BaYZnAg3 (Cc)

This crystal was built from CaYZn4 (Immm) by replacing Ca by Ba, then replacing 75% of the Zn by Ag in an ordered pattern.

r2SCAN: meta-GGA DFT, gave the structure
PBEsol: plane-wave DFT, relaxed for itself
PET-OMat-S: machine-learned potential, relaxed for itself

Computing times, on virtual CPUs of a shared AMD EPYC server
Method | k-points | One run
r2SCAN | 6×6×5 | 2.2 min on 2 CPUs
PBEsol | 6×6×5 | 2.8 min on 1 CPU
PET-OMat-S | n/a | under 1 s on 1 CPU
One run is the wall time to compute the 12-atom cell from scratch, at fixed geometry with those k-points, plus any analysis of its bands, orbitals and charges, which differs between methods.

A machine-learned potential finds that this structure, once disturbed, distorts and gains at least 8 meV per atom. The density of states is a broadened average over interpolated bands, and can be 20% or more from the value at the Fermi level itself.

The crystal is monoclinic (Cc). Its primitive cell in extended XYZ format, in Å:
12
Lattice="-2.224 4.032 4.2096 2.224 -4.032 4.2096 8.8848 -0.0064 0" pbc="T T T"
Ba 0.004 0.028 8.366
Ba 4.446 0.025 0.053
Zn -0.004 1.676 2.833
Zn 4.439 1.673 5.586
Ag 4.445 1.774 2.915
Ag 4.359 -1.702 5.636
Ag 8.968 -1.793 5.606
Ag 4.526 -1.789 2.813
Ag 8.802 -1.705 2.783
Ag 0.002 1.778 5.504
Y 2.219 0.001 4.159
Y 6.662 -0.002 4.26

Formation energy (eV/atom): r2SCAN gives −0.231, PBEsol gives −0.218, PET-OMat-S gives −0.242
Volume per atom (Å³): r2SCAN gives 25.12, PBEsol gives 23.98, PET-OMat-S gives 25.79
Density of states within 0.4 eV of E_F (states/eV per atom): r2SCAN gives 0.62, PBEsol gives 0.64

It has no band gap in r2SCAN.

At 0 K, r2SCAN finds a vibration that is very soft or unstable.